Relaxed structures: YAuO

Films of YAuO with (100) faces were cut to different thicknesses. Each has the bulk's composition, and bare surfaces. Indices refer to the conventional cell of the ordered crystal (P4/nmm). The in-plane lattice was held at the bulk's, and all atoms relaxed.

YAuO (P4/nmm), relaxed in PBEsol:
{"group": "P4/nmm", "origin": 2, "cell": {"a": 3.808, "c": 7.16}, "sites": [["Au", "2c", 0.25, 0.25, 0.4307], ["O", "2a", 0.25, 0.75, 0], ["Y", "2c", 0.25, 0.25, 0.8449]]}

YAuO (P4/nmm), relaxed in r2SCAN+rVV10:
{"group": "P4/nmm", "origin": 2, "cell": {"a": 3.836, "c": 7.155}, "sites": [["Au", "2c", 0.25, 0.25, 0.418], ["O", "2a", 0.25, 0.75, 0], ["Y", "2c", 0.25, 0.25, 0.8445]]}

The (100) surface of YAuO (P4/nmm), 3.8 Å film, relaxed in r2SCAN:
6
Lattice="3.8528 0 0 0 7.2027 0 0 0 14.9036" pbc="T T F"
Au 0 3.045 5.929
O 1.926 6.618 6.64
Y 0 5.829 7.306
Y 1.926 1.374 7.598
O 0 0.585 8.264
Au 1.926 4.158 8.975

The (100) surface of YAuO (P4/nmm), 3.8 Å film, relaxed in PBEsol:
6
Lattice="3.8081 0 0 0 7.1594 0 0 0 14.9036" pbc="T T F"
Au 0 3.025 6.049
O 1.904 6.62 6.602
Y 0 5.808 7.252
Y 1.904 1.352 7.651
O 0 0.54 8.302
Au 1.904 4.134 8.854

The (100) surface of YAuO (P4/nmm), 3.8 Å film, relaxed in r2SCAN+rVV10:
6
Lattice="3.8357 0 0 0 7.1528 0 0 0 14.9036" pbc="T T F"
Au 0 3.019 5.935
O 1.918 6.58 6.625
Y 0 5.782 7.29
Y 1.918 1.371 7.614
O 0 0.573 8.279
Au 1.918 4.133 8.968

The (100) surface of YAuO (P4/nmm), 5.7 Å film, relaxed in r2SCAN:
9
Lattice="3.8528 0 0 0 7.2027 0 0 0 16.8073" pbc="T T F"
O 1.926 7.054 6.451
Y 0 6.097 6.637
Au 0 3.038 6.699
O 0 0.129 8.404
Y 1.926 1.136 8.404
Au 1.926 4.351 8.404
Au 0 3.038 10.109
Y 0 6.097 10.17
O 1.926 7.054 10.356

The (100) surface of YAuO (P4/nmm), 5.7 Å film, relaxed in PBEsol:
9
Lattice="3.8081 0 0 0 7.1594 0 0 0 16.8073" pbc="T T F"
O 1.904 7.021 6.455
Y 0 6.054 6.647
Au 0 3.028 6.764
O 0 0.114 8.404
Y 1.904 1.125 8.404
Au 1.904 4.322 8.404
Au 0 3.028 10.043
Y 0 6.054 10.16
O 1.904 7.021 10.352

The (100) surface of YAuO (P4/nmm), 5.7 Å film, relaxed in r2SCAN+rVV10:
9
Lattice="3.8357 0 0 0 7.1528 0 0 0 16.8073" pbc="T T F"
O 1.918 7.016 6.446
Y 0 6.051 6.634
Au 0 3.008 6.704
O 0 0.124 8.404
Y 1.918 1.137 8.404
Au 1.918 4.32 8.404
Au 0 3.008 10.103
Y 0 6.051 10.173
O 1.918 7.016 10.361

The (100) surface of YAuO (P4/nmm), 7.6 Å film, relaxed in r2SCAN:
12
Lattice="3.8528 0 0 0 7.2027 0 0 0 18.7109" pbc="T T F"
O 1.926 6.836 6.428
Au 0 2.902 6.712
Y 0 5.888 6.713
Y 1.926 1.019 8.233
O 0 7.162 8.415
Au 1.926 4.202 8.495
Au 0 3 10.216
O 1.926 0.041 10.296
Y 0 6.184 10.478
Y 1.926 1.315 11.998
Au 1.926 4.301 11.999
O 0 0.366 12.283

The (100) surface of YAuO (P4/nmm), 7.6 Å film, relaxed in PBEsol:
12
Lattice="3.8081 0 0 0 7.1594 0 0 0 18.7109" pbc="T T F"
O 1.904 6.825 6.432
Y 0 5.869 6.72
Au 0 2.927 6.832
Y 1.904 1.022 8.248
O 0 7.114 8.421
Au 1.904 4.189 8.516
Au 0 2.971 10.195
O 1.904 0.046 10.29
Y 0 6.138 10.463
Au 1.904 4.232 11.879
Y 1.904 1.29 11.991
O 0 0.334 12.279

The (100) surface of YAuO (P4/nmm), 7.6 Å film, relaxed in r2SCAN+rVV10:
12
Lattice="3.8357 0 0 0 7.1528 0 0 0 18.7109" pbc="T T F"
O 1.918 6.818 6.422
Au 0 2.897 6.736
Y 0 5.864 6.703
Y 1.918 1.03 8.249
O 0 7.117 8.416
Au 1.918 4.191 8.506
Au 0 2.961 10.205
O 1.918 0.036 10.295
Y 0 6.123 10.462
Y 1.918 1.289 12.008
Au 1.918 4.255 11.975
O 0 0.335 12.289

The (100) surface of YAuO (P4/nmm), 9.5 Å film, relaxed in r2SCAN:
15
Lattice="3.8528 0 0 0 7.2027 0 0 0 20.6145" pbc="T T F"
O 1.926 6.956 6.403
Au 0 3.032 6.734
Y 0 6.017 6.657
Y 1.926 1.127 8.282
O 0 0.085 8.362
Au 1.926 4.296 8.515
O 1.926 0.144 10.307
Au 0 3.053 10.307
Y 0 6.178 10.307
Au 1.926 4.296 12.099
O 0 0.085 12.253
Y 1.926 1.127 12.332
Au 0 3.032 13.88
Y 0 6.017 13.958
O 1.926 6.956 14.211

The (100) surface of YAuO (P4/nmm), 9.5 Å film, relaxed in PBEsol:
15
Lattice="3.8081 0 0 0 7.1594 0 0 0 20.6145" pbc="T T F"
O 1.904 6.921 6.423
Y 0 5.972 6.683
Au 0 3.034 6.836
Y 1.904 1.117 8.296
O 0 0.074 8.376
Au 1.904 4.254 8.551
O 1.904 0.15 10.307
Au 0 3.059 10.307
Y 0 6.133 10.307
Au 1.904 4.254 12.064
O 0 0.074 12.239
Y 1.904 1.117 12.319
Au 0 3.034 13.779
Y 0 5.972 13.931
O 1.904 6.921 14.191

The (100) surface of YAuO (P4/nmm), 9.5 Å film, relaxed in r2SCAN+rVV10:
15
Lattice="3.8357 0 0 0 7.1528 0 0 0 20.6145" pbc="T T F"
O 1.918 6.92 6.403
Y 0 5.975 6.656
Au 0 3.01 6.753
Y 1.918 1.127 8.293
O 0 0.08 8.367
Au 1.918 4.265 8.528
O 1.918 0.142 10.307
Au 0 3.02 10.307
Y 0 6.123 10.307
Au 1.918 4.265 12.086
O 0 0.08 12.248
Y 1.918 1.127 12.322
Au 0 3.01 13.861
Y 0 5.975 13.959
O 1.918 6.92 14.211
